Crystal record: Zr2InS (R3m)

This crystal was modelled from Ti2InS (R3m) by replacing Ti by Zr.

Method
r2SCAN: meta-GGA DFT (our DFT code), gave the structure
PBEsol: plane-wave DFT (our DFT code), relaxed for itself

Computing times, on virtual CPUs of a shared AMD EPYC server
Method | k-points | One run
r2SCAN (our DFT code) | 13×13×13 | 1.7 min on 1 CPU
PBEsol (our DFT code) | 13×13×13 | 57 s on 1 CPU
r2SCAN+rVV10 (VASP) | 13×13×13 | not given
HSE06 (our DFT code) | 11×11×11 | 1.7 min on 8 CPUs
One run is the wall time to compute the 4-atom cell from scratch, at fixed geometry with those k-points, plus any analysis of its bands, orbitals and charges, which differs between methods.

The formation energy's elemental references include the S8 molecule. The plasma energy is the unscreened one, from the bands' slopes on the Fermi surface, which was sampled on a fine grid of its own, and not on the k-mesh. It is not the plasmon's energy, which is shifted by transitions between bands. Among metals that have been measured, Drude fits to optical data mostly come within 10% of such values for simple and noble metals. They are up to about 40% lower for transition metals and their compounds, and lower still for strongly correlated ones. The mean over directions is a root mean square, and can be far from the value in any one direction: here the values in the basal plane and along c differ by a factor of up to 1.9. The resistivity is only the part that phonons cause in a perfect, ordered crystal, by the Boltzmann equation with harmonic phonons and no thermal expansion. In tests, half of 74 compounds measured 1.1 to 2 times r2SCAN's value, or 1.2 to 2.1 times PBEsol's, in part from their defects. A quarter measured more, carbides often several times as much, and a few about a third less than was computed. The mean over directions is the inverse of the mean conductivity, and is near a polycrystal's value.

Properties
Formation energy (eV/atom): r2SCAN gives −1.054, PBEsol gives −1.027
Volume per atom (Å³): r2SCAN gives 20.82, PBEsol gives 20.23
Resistivity from phonons at 300 K (mean over directions), in μΩ cm: r2SCAN gives 47.6, PBEsol gives 36.6
Drude plasma energy (mean over directions), in eV: r2SCAN gives 3.56, PBEsol gives 3.57

It has no band gap in r2SCAN, and the states at the Fermi level are mainly Zr d. It has none in HSE06 either.

Stability
At 0 K, r2SCAN finds no imaginary vibration in a supercell of 500 atoms.

Structure
data_Zr2InS
_symmetry_space_group_name_H-M 'R3m'
_symmetry_Int_Tables_number 160
_cell_length_a 3.546
_cell_length_b 3.546
_cell_length_c 22.954
_cell_angle_alpha 90
_cell_angle_beta 90
_cell_angle_gamma 120
loop_
_atom_site_label
_atom_site_fract_x
_atom_site_fract_y
_atom_site_fract_z
S1 0 0 0.6057
Zr1 0 0 0.0034
Zr2 0 0 0.208
In1 0 0 0.4381